Relaxed structures: Si2CGe

One point defect at a time was put into Si2CGe: C vacancy (site 2 of 3); Ge-on-Si antisite (site 4 of 6). The perfect cell has 36 atoms. Its lattice was held, and the atoms relaxed.

Si2CGe (Cm), relaxed in PBEsol:
{"group": "Cm", "cell": {"a": 12.795, "b": 3.38, "c": 8.606, "beta": 105.84}, "sites": [["C", "2a", 0.1511, 0.5, 0.6426], ["C", "2a", 0.2616, 0, 0.4161], ["C", "2a", 0.4857, 0.5, 0.3634], ["Ge", "2a", 0.1141, 0.5, 0.0852], ["Ge", "2a", 0.3116, 0, 0.0254], ["Ge", "2a", 0.4355, 0.5, 0.7232], ["Si", "2a", 0.0682, 0, 0.5866], ["Si", "2a", 0.1134, 0, 0.2699], ["Si", "2a", 0.2046, 0.5, 0.8797], ["Si", "2a", 0.2657, 0.5, 0.5361], ["Si", "2a", 0.3904, 0, 0.3177], ["Si", "2a", 0.4482, 0, 0.9042]]}

A neutral C vacancy (site 2 of 3) in Si2CGe (Cm), 36-atom cell, relaxed in PBEsol:
35
Lattice="-6.3972 -5.0693 0.0513 6.3972 -5.0693 -0.0513 -2.283 0 8.2973" pbc="T T T"
Ge 4.038 -6.759 0.243
Ge 3.965 -3.386 0.218
Ge -2.433 -5.063 0.269
Ge 1.196 -1.69 0.528
Ge 1.231 -8.281 0.712
Ge 1.231 -5.238 0.712
Si 0.901 -3.395 2.124
Si -5.496 -5.054 2.176
Si -2.056 -8.432 2.689
Si 1.006 -6.759 2.722
Si -2.056 -5.086 2.689
Si -1.966 -1.69 2.754
C -0.852 -10.094 2.991
C -0.852 -3.424 2.991
C -1.009 -6.759 3.122
C -4.01 -5.132 3.421
C 2.388 -3.317 3.369
Si 1.96 -5.013 4.262
Si -4.437 -3.436 4.313
Si -4.235 -6.759 4.451
Si -6.869 -5.072 4.915
Si -0.472 -3.377 4.864
Si -0.53 -6.759 4.99
C 0.461 -1.69 5.345
C 0.397 -8.478 5.446
C 0.397 -5.04 5.446
Ge 3.798 -5.101 5.723
Ge -2.599 -3.348 5.775
Ge -2.569 -6.759 6.072
Si -5.714 -6.759 7.338
Si -2.776 -1.69 7.316
Si 0.62 -5.093 7.366
Si -5.777 -3.356 7.417
Si -2.73 -8.56 7.455
Si -2.73 -4.958 7.455

A neutral Ge-on-Si antisite (site 4 of 6) in Si2CGe (Cm), 36-atom cell, relaxed in PBEsol:
36
Lattice="-6.3972 -5.0693 0.0513 6.3972 -5.0693 -0.0513 -2.283 0 8.2973" pbc="T T T"
Ge 3.865 -6.759 0.197
Ge -2.466 -5.068 0.229
Ge 3.932 -3.381 0.178
Ge 1.272 -8.455 0.702
Ge 1.272 -5.063 0.702
Ge 1.358 -1.69 0.736
Si 0.828 -6.759 2.229
Si 0.828 -3.377 2.237
Si -5.569 -5.072 2.289
Si -2.133 -8.45 2.646
Si -2.133 -5.068 2.646
Si -2.139 -1.69 2.653
C -1.019 -6.759 3.013
C 5.376 -5.071 2.959
C -1.021 -3.378 3.01
C 2.391 -6.759 3.428
C 2.399 -3.383 3.428
C -3.998 -5.066 3.479
Si 2.173 -5.071 4.419
Si -4.221 -6.759 4.464
Si -4.224 -3.378 4.47
Si -0.47 -6.759 4.854
Si -6.866 -5.069 4.901
Si -0.469 -3.379 4.85
C 0.463 -8.45 5.306
C 0.463 -5.068 5.306
C 0.464 -1.69 5.298
Ge 3.922 -5.06 5.946
Ge -2.478 -6.759 6.005
Ge -2.475 -3.389 5.997
Si -5.766 -6.759 7.303
Si 0.603 -5.056 7.265
Si -5.794 -3.393 7.316
Si -2.719 -8.449 7.51
Si -2.719 -5.069 7.51
Ge -2.717 -1.69 7.567
